Trigonal B5AlN4P2 from first principles

B5AlN4P2 was derived from Ga5AlN4P2 (R3; itself made from GaN by substitution) by replacing Ga by B.

Method
The geometry is from r2SCAN (VASP, 520 eV cutoff) under symmetry constraints. Single-point runs followed with the hybrid HSE06 (VASP). Values from PBEsol (VASP) follow a separate relaxation.

Computing times, on virtual CPUs of a shared Intel Xeon server
Method | k-points | One run
r2SCAN (VASP) | 5×5×5 | 3 min on 1 CPU
PBEsol (VASP) | 5×5×5 | 59 s on 1 CPU
rMS-RPBEl (VASP) | 5×5×5 | 2.9 min on 1 CPU
HSE06 (VASP) | 6×6×6 | 8.4 min on 16 CPUs
r2SCANh (VASP) | 3×3×3 | 75 s on 12 CPUs
RPA@r2SCAN (VASP) | n/a | 33 min on 16 CPUs
One run is the wall time to compute the 12-atom cell from scratch, at fixed geometry with those k-points, plus any analysis of its bands, orbitals and charges, which differs between methods. HSE06 (VASP) takes its exact exchange from every second k-point along each axis. Semilocal runs correct the energies, forces and stresses of r2SCANh (VASP) for a coarse k-mesh, and a single run's time leaves them out. The RPA's time for a cell covers about twenty starts of its program, on the primitive cell and several k-meshes, which count as one run.

The HSE06 k-mesh misses a band edge, which was reached by a step of 0.11 eV along the r2SCAN bands. The formation energy's elemental references include orthorhombic P.

Properties
Property | r2SCAN | HSE06 | PBEsol
Band gap (eV) | 2.71 | 3.38 | 2.17
Formation energy (eV/atom) | −0.666 | n/a | −0.660
Volume per atom (Å³) | 8.95 | n/a | 8.78
Harmonic-mean electron mass (m_e) | 0.675 | n/a | 0.780
Harmonic-mean hole mass (m_e) | 0.80 | n/a | 0.75

In r2SCAN the gap is indirect; the valence edge is mainly B p, P p and N p.

Stability
At 0 K, the machine-learned potential PET-OMAD-S finds no imaginary vibration at the zone centre. The RPA's numerical error is about 5 meV per atom in a crystal with a clear gap and 15 in one without, or at times three times that, so it doesn't resolve smaller differences. In RPA@r2SCAN (VASP), at the r2SCAN geometry, this crystal's formation energy from the elements is −0.622 eV/atom.

Structure
The crystal is trigonal (R3). Its primitive cell in extended XYZ format, in Å:
12
Lattice="2.4742 1.4285 5.0657 -2.4742 1.4285 5.0657 0 -2.857 5.0657" pbc="T T T"
N 0.939 -1.644 8.262
N 0.955 1.635 8.262
N 0 0 0.253
N -1.893 0.009 8.262
Al 0 0 7.909
P 0 0 5.644
P 0 0 10.674
B -1.803 -0.184 9.972
B 0 0 12.802
B 1.061 -1.469 9.972
B 0 0 2.998
B 0.742 1.654 9.972

Al has 3 N at 1.93 and 1 P at 2.27 Å.